RuPt2Li (P4/mmm)

This crystal was derived from RuPt2Au (P4/mmm) by replacing Au by Li.

r2SCAN: meta-GGA DFT (our DFT code), gave the structure
PBEsol: plane-wave DFT (our DFT code), relaxed for itself

Computing times, on virtual CPUs of a shared AMD EPYC server
Method | k-points | One run
r2SCAN (our DFT code) | 15×15×5 | 39 s on 1 CPU
PBEsol (our DFT code) | 15×15×5 | 18 s on 1 CPU
LAK (VASP) | 15×15×5 | not given
HSE06 (our DFT code) | 12×12×4 | 42 s on 4 CPUs
HISS (our DFT code) | 12×12×4 | 36 s on 4 CPUs
PBEsol+DMFT (w2dynamics) | 20×20×8 | not given
One run is the wall time to compute the 4-atom cell from scratch, at fixed geometry with those k-points, plus any analysis of its bands, orbitals and charges, which differs between methods. DMFT's k-points and times are for primitive cells, which can have fewer atoms, and one run covers its bands and all the iterations of its loop.

The plasma energy is the unscreened one, from the bands' slopes on the Fermi surface, which was sampled on a fine grid of its own, and not on the k-mesh. It is not the plasmon's energy, which is shifted by transitions between bands. Among metals that have been measured, Drude fits to optical data mostly come within 10% of such values for simple and noble metals. They are up to about 40% lower for transition metals and their compounds, and lower still for strongly correlated ones. The mean over directions is a root mean square, and can be far from the value in any one direction: here the values in the basal plane and along c differ by a factor of up to 2.0. Spin-orbit coupling can matter with Pt: in tests on metals with 5d elements, it lowered the plasma energy by 5% typically and 17% at most. The resistivity is only the part that phonons cause in a perfect, ordered crystal, by the Boltzmann equation with harmonic phonons and no thermal expansion. In tests, half of 74 compounds measured 1.1 to 2 times r2SCAN's value, or 1.2 to 2.1 times PBEsol's, in part from their defects. A quarter measured more, carbides often several times as much, and a few about a third less than was computed. Spin-orbit coupling is left out, and can matter with Pt: in tests with Ta, W, Re, Ir and Pt, leaving it out put the resistivity 4 to 36% low. The mean over directions is the inverse of the mean conductivity, and is near a polycrystal's value.

Tetragonal, P4/mmm (No. 123), with a = 2.716 Å, c = 7.713 Å
Ru 1a (0, 0, 0)
Pt 2h (1/2, 1/2, 0.244)
Li 1b (0, 0, 1/2)

At 0 K, r2SCAN finds no imaginary vibration in a supercell of 200 atoms.

Method | Formation energy (eV/atom) | Volume per atom (Å³) | Resistivity from phonons at 300 K (mean over directions), in μΩ cm | Drude plasma energy (mean over directions), in eV
r2SCAN | −0.209 | 14.22 | 14.8 | 6.38
PBEsol | −0.178 | 14.01 | 12.4 | 6.29

It has no band gap in r2SCAN, and the states at the Fermi level are mainly Ru d and Pt d. It has none in HSE06 or HISS either. Dynamical mean-field theory (PBEsol+DMFT in w2dynamics; U = 4.7 eV and J = 0.62 eV on Ru d) describes the paramagnet at 600 K. Such results depend on U and J. The paramagnet is a Fermi liquid. It has a mass enhancement of 1.2 and no large unscreened d moment.